Relaxed structures: Ba3CaGe2O8

In Ba3CaGe2O8, every Ge atom was replaced by Sn, Hf or Pb. Each began in the structure of Ba3CaGe2O8, and the atoms and the lattice relaxed within its symmetry.

Ba3CaGe2O8 (P-3m1), relaxed in PBEsol (GPAW) (doubtful: two programs disagree under PBEsol):
{"group": "P-3m1", "cell": {"a": 5.882, "c": 7.489}, "sites": [["Ba", "1a", 0, 0, 0], ["Ba", "2d", "1/3", "2/3", 0.344], ["Ca", "1b", 0, 0, 0.5], ["Ge", "2d", "1/3", "2/3", 0.7878], ["O", "2d", "1/3", "2/3", 0.0206], ["O", "6i", 0.1727, 0.3454, 0.6915]]}

Ba3CaGe2O8 (P-3m1), relaxed in r2SCAN (VASP) (doubtful: two programs disagree under PBEsol):
{"group": "P-3m1", "cell": {"a": 5.902, "c": 7.497}, "sites": [["Ba", "1a", 0, 0, 0], ["Ba", "2d", "1/3", "2/3", 0.3405], ["Ca", "1b", 0, 0, 0.5], ["Ge", "2d", "1/3", "2/3", 0.7867], ["O", "2d", "1/3", "2/3", 0.0168], ["O", "6i", 0.1743, 0.3486, 0.6925]]}

Ba3CaSn2O8 (P-3m1), unstable to distortion according to a learned potential, relaxed in PBEsol (GPAW):
{"group": "P-3m1", "cell": {"a": 6.063, "c": 7.675}, "sites": [["Ba", "1a", 0, 0, 0], ["Ba", "2d", "1/3", "2/3", 0.3621], ["Ca", "1b", 0, 0, 0.5], ["O", "2d", "1/3", "2/3", 0.0506], ["O", "6i", 0.166, 0.3319, 0.6892], ["Sn", "2d", "1/3", "2/3", 0.8012]]}

Ba3CaSn2O8 (P-3m1), unstable to distortion according to a learned potential, relaxed in r2SCAN (VASP):
{"group": "P-3m1", "cell": {"a": 6.107, "c": 7.703}, "sites": [["Ba", "1a", 0, 0, 0], ["Ba", "2d", "1/3", "2/3", 0.3595], ["Ca", "1b", 0, 0, 0.5], ["O", "2d", "1/3", "2/3", 0.0499], ["O", "6i", 0.1665, 0.3329, 0.6903], ["Sn", "2d", "1/3", "2/3", 0.8007]]}

Ba3CaHf2O8 (P-3m1), unstable to distortion according to a learned potential, relaxed in PBEsol (GPAW):
{"group": "P-3m1", "cell": {"a": 6.092, "c": 7.709}, "sites": [["Ba", "1a", 0, 0, 0], ["Ba", "2d", "1/3", "2/3", 0.3596], ["Ca", "1b", 0, 0, 0.5], ["Hf", "2d", "1/3", "2/3", 0.7992], ["O", "2d", "1/3", "2/3", 0.0504], ["O", "6i", 0.1659, 0.3319, 0.6921]]}

Ba3CaHf2O8 (P-3m1), unstable to distortion according to a learned potential, relaxed in r2SCAN (VASP):
{"group": "P-3m1", "cell": {"a": 6.123, "c": 7.712}, "sites": [["Ba", "1a", 0, 0, 0], ["Ba", "2d", "1/3", "2/3", 0.3568], ["Ca", "1b", 0, 0, 0.5], ["Hf", "2d", "1/3", "2/3", 0.7986], ["O", "2d", "1/3", "2/3", 0.0484], ["O", "6i", 0.1673, 0.3347, 0.6932]]}

Ba3CaPb2O8 (P-3m1), unstable to distortion according to a learned potential, relaxed in PBEsol (GPAW):
{"group": "P-3m1", "cell": {"a": 6.145, "c": 7.781}, "sites": [["Ba", "1a", 0, 0, 0], ["Ba", "2d", "1/3", "2/3", 0.373], ["Ca", "1b", 0, 0, 0.5], ["O", "2d", "1/3", "2/3", 0.0667], ["O", "6i", 0.163, 0.326, 0.6851], ["Pb", "2d", "1/3", "2/3", 0.8093]]}

Ba3CaPb2O8 (P-3m1), unstable to distortion according to a learned potential, relaxed in r2SCAN (VASP):
{"group": "P-3m1", "cell": {"a": 6.19, "c": 7.809}, "sites": [["Ba", "1a", 0, 0, 0], ["Ba", "2d", "1/3", "2/3", 0.371], ["Ca", "1b", 0, 0, 0.5], ["O", "2d", "1/3", "2/3", 0.0667], ["O", "6i", 0.1633, 0.3266, 0.6862], ["Pb", "2d", "1/3", "2/3", 0.8091]]}

Ba3CaHf2O8 (P-3m1), held on the lattice of Ba3CaGe2O8, relaxed in HSE06 (VASP):
{"group": "P-3m1", "cell": {"a": 5.911, "c": 7.475}, "sites": [["Ba", "1a", 0, 0, 0], ["Ba", "2d", "1/3", "2/3", 0.3706], ["Ca", "1b", 0, 0, 0.5], ["Hf", "2d", "1/3", "2/3", 0.8072], ["O", "2d", "1/3", "2/3", 0.0615], ["O", "6i", 0.1653, 0.3306, 0.6957]]}

Ba3CaHf2O8 (P-3m1), held on the lattice of Ba3CaGe2O8, relaxed in PBEsol (GPAW):
{"group": "P-3m1", "cell": {"a": 5.882, "c": 7.488}, "sites": [["Ba", "1a", 0, 0, 0], ["Ba", "2d", "1/3", "2/3", 0.3748], ["Ca", "1b", 0, 0, 0.5], ["Hf", "2d", "1/3", "2/3", 0.8084], ["O", "2d", "1/3", "2/3", 0.0641], ["O", "6i", 0.1636, 0.3273, 0.6947]]}

Ba3CaHf2O8 (P-3m1), held on the lattice of Ba3CaGe2O8, relaxed in r2SCAN (VASP):
{"group": "P-3m1", "cell": {"a": 5.902, "c": 7.498}, "sites": [["Ba", "1a", 0, 0, 0], ["Ba", "2d", "1/3", "2/3", 0.3719], ["Ca", "1b", 0, 0, 0.5], ["Hf", "2d", "1/3", "2/3", 0.8079], ["O", "2d", "1/3", "2/3", 0.0621], ["O", "6i", 0.165, 0.3299, 0.6958]]}
